Crystal record: CsLi2Cl2I (P21/m)

This crystal was modelled from CsCu2Cl2I (P21/m) by replacing Cu by Li.

We optimised the atoms and lattice with plane-wave r2SCAN in our DFT code, keeping the symmetry. We then ran G0W0@r2SCAN (VASP) on the result. For comparison we relaxed it with PBEsol (our DFT code).

Computing times, on virtual CPUs of a shared Intel Xeon server
Method | k-points | One run
r2SCAN (our DFT code) | 4×5×3 | 2.6 min on 1 CPU
PBEsol (our DFT code) | 4×5×3 | 2.2 min on 1 CPU
r2SCAN+SOC (our DFT code) | 4×5×3 | 2.6 min on 2 CPUs
DD-RSH-CAM (our DFT code) | 2×3×2 | 3.9 min on 1 CPU
HSE06 (our DFT code) | 2×3×2 | 2.3 min on 1 CPU
G0W0@r2SCAN (VASP) | 2×2×2 | not given
evGW@r2SCAN (VASP) | 1×2×1 | not given
One run is the wall time to compute the 12-atom cell from scratch, at fixed geometry with those k-points, plus any analysis of its bands, orbitals and charges, which differs between methods. One run of DD-RSH-CAM (our DFT code) leaves out the run for its permittivity. Semilocal runs correct the energies, forces and stresses of HSE06 (our DFT code) for a coarse k-mesh, and a single run's time leaves them out.

The G0W0@r2SCAN gap is rough, as its basis and k-mesh aren't fully converged. Spin-orbit coupling is left out of the properties listed below, though the crystal holds I. The formation energy's elemental references include the I2 molecule.

data_CsLi2Cl2I
_symmetry_space_group_name_H-M 'P21/m'
_symmetry_Int_Tables_number 11
_cell_length_a 7.654
_cell_length_b 6.045
_cell_length_c 8.58
_cell_angle_alpha 90
_cell_angle_beta 106.55
_cell_angle_gamma 90
loop_
_atom_site_label
_atom_site_fract_x
_atom_site_fract_y
_atom_site_fract_z
Cl1 0.878 0.25 0.2677
Cl2 0.3629 0.25 0.6095
Li1 0.6461 0.0012 0.1955
I1 0.3243 0.25 0.0742
Cs1 0.1615 0.75 0.3365

Property | r2SCAN | G0W0@r2SCAN | PBEsol
Band gap (eV) | 5.47 | 7.49 | 4.75
Formation energy (eV/atom) | −1.955 | n/a | −1.763
Volume per atom (Å³) | 31.71 | n/a | 30.56
Mean static permittivity | 6.0 | n/a | 6.8
Bulk modulus (GPa) | n/a | n/a | 8

In r2SCAN the gap is direct; the valence edge is mainly I p and Cl p. evGW@r2SCAN tends to overestimate gaps. The self-consistent evGW@r2SCAN in the program VASP gives a band gap of 8.08 eV.

At 0 K, r2SCAN finds no imaginary vibration at the zone centre, though the hybrid HSE06 in our DFT code finds almost no stiffness against one strain.